Relaxed structures: TaNb3V2C3

Shear strain was applied to TaNb3V2C3 between [001] and [010]. The strain is the decrease of the right angle between them, in hundredths of a radian. Indices refer to the conventional cell of the ordered crystal (Cm). Only the atoms relaxed in the strained cells.

TaNb3V2C3 (Cm), +2.25% shear strain between [001] and [010], relaxed in PBEsol (VASP):
9
Lattice="-0.0344 -3.0617 0 -1.3664 1.5153 -5.1764 7.2397 0.0814 -0.0002" pbc="T T T"
V 3.818 -1.48 -4.867
Ta 6.039 0.052 -3.667
C 3.925 0.042 -3.489
Nb 1.803 0.032 -3.273
Nb 4.064 -1.497 -1.905
C 1.853 -1.508 -1.764
V -0.167 -1.517 -1.411
Nb 2.073 0.017 -0.292
C 7.187 0.08 -0.038

TaNb3V2C3 (Cm), +4.5% shear strain between [001] and [010], relaxed in PBEsol (VASP):
9
Lattice="-0.0689 -3.0617 0 -1.3492 1.4997 -5.1764 7.2397 0.1629 -0.0002" pbc="T T T"
V 3.801 -1.43 -4.867
Ta 6.04 0.105 -3.667
C 3.925 0.084 -3.49
Nb 1.802 0.063 -3.272
Nb 4.047 -1.464 -1.907
C 1.836 -1.485 -1.763
V -0.185 -1.503 -1.41
Nb 2.073 0.035 -0.292
C 7.187 0.161 -0.038

TaNb3V2C3 (Cm), +6.75% shear strain between [001] and [010], relaxed in PBEsol (VASP):
9
Lattice="-0.1033 -3.0617 0 -1.3319 1.4841 -5.1764 7.2397 0.2443 -0.0002" pbc="T T T"
V 3.784 -1.379 -4.866
Ta 6.042 0.158 -3.668
C 3.923 0.126 -3.491
Nb 1.8 0.095 -3.269
Nb 4.031 -1.431 -1.909
C 1.819 -1.463 -1.763
V -0.203 -1.488 -1.408
Nb 2.074 0.052 -0.293
C 7.187 0.242 -0.039
